Relaxed structures: Sc2AsSb

The crystal structure of Sc2AsSb was changed from P63/mmc to R-3m or P4/mmm. The composition was held, and the atoms and the lattice relaxed within each structure's symmetry.

Sc2AsSb (P63/mmc), relaxed in PBEsol (VASP):
{"group": "P6_3/mmc", "cell": {"a": 3.945, "c": 13.208}, "sites": [["As", "2a", 0, 0, 0], ["Sb", "2c", "1/3", "2/3", 0.25], ["Sc", "4f", "1/3", "2/3", 0.6127]]}

Sc2AsSb (P63/mmc), relaxed in AM05 (ABINIT):
{"group": "P6_3/mmc", "cell": {"a": 3.935, "c": 13.232}, "sites": [["As", "2a", 0, 0, 0], ["Sb", "2c", "1/3", "2/3", 0.25], ["Sc", "4f", "1/3", "2/3", 0.6124]]}

Sc2AsSb (P63/mmc), relaxed in TM (VASP):
{"group": "P6_3/mmc", "cell": {"a": 3.959, "c": 13.264}, "sites": [["As", "2a", 0, 0, 0], ["Sb", "2c", "1/3", "2/3", 0.25], ["Sc", "4f", "1/3", "2/3", 0.6131]]}

Sc2AsSb (R-3m), relaxed in PBEsol (VASP):
{"group": "R-3m", "cell": {"a": 3.94, "c": 19.702}, "sites": [["As", "3b", 0, 0, 0.5], ["Sb", "3a", 0, 0, 0], ["Sc", "6c", 0, 0, 0.2428]]}

Sc2AsSb (R-3m), relaxed in TM (VASP):
{"group": "R-3m", "cell": {"a": 3.952, "c": 19.815}, "sites": [["As", "3b", 0, 0, 0.5], ["Sb", "3a", 0, 0, 0], ["Sc", "6c", 0, 0, 0.2428]]}

Sc2AsSb (P4/mmm), relaxed in AM05 (ABINIT):
{"group": "P4/mmm", "cell": {"a": 3.975, "c": 5.623}, "sites": [["As", "1c", 0.5, 0.5, 0], ["Sb", "1b", 0, 0, 0.5], ["Sc", "1a", 0, 0, 0], ["Sc", "1d", 0.5, 0.5, 0.5]]}

Sc2AsSb (P4/mmm), relaxed in TM (VASP):
{"group": "P4/mmm", "cell": {"a": 3.993, "c": 5.652}, "sites": [["As", "1c", 0.5, 0.5, 0], ["Sb", "1b", 0, 0, 0.5], ["Sc", "1a", 0, 0, 0], ["Sc", "1d", 0.5, 0.5, 0.5]]}
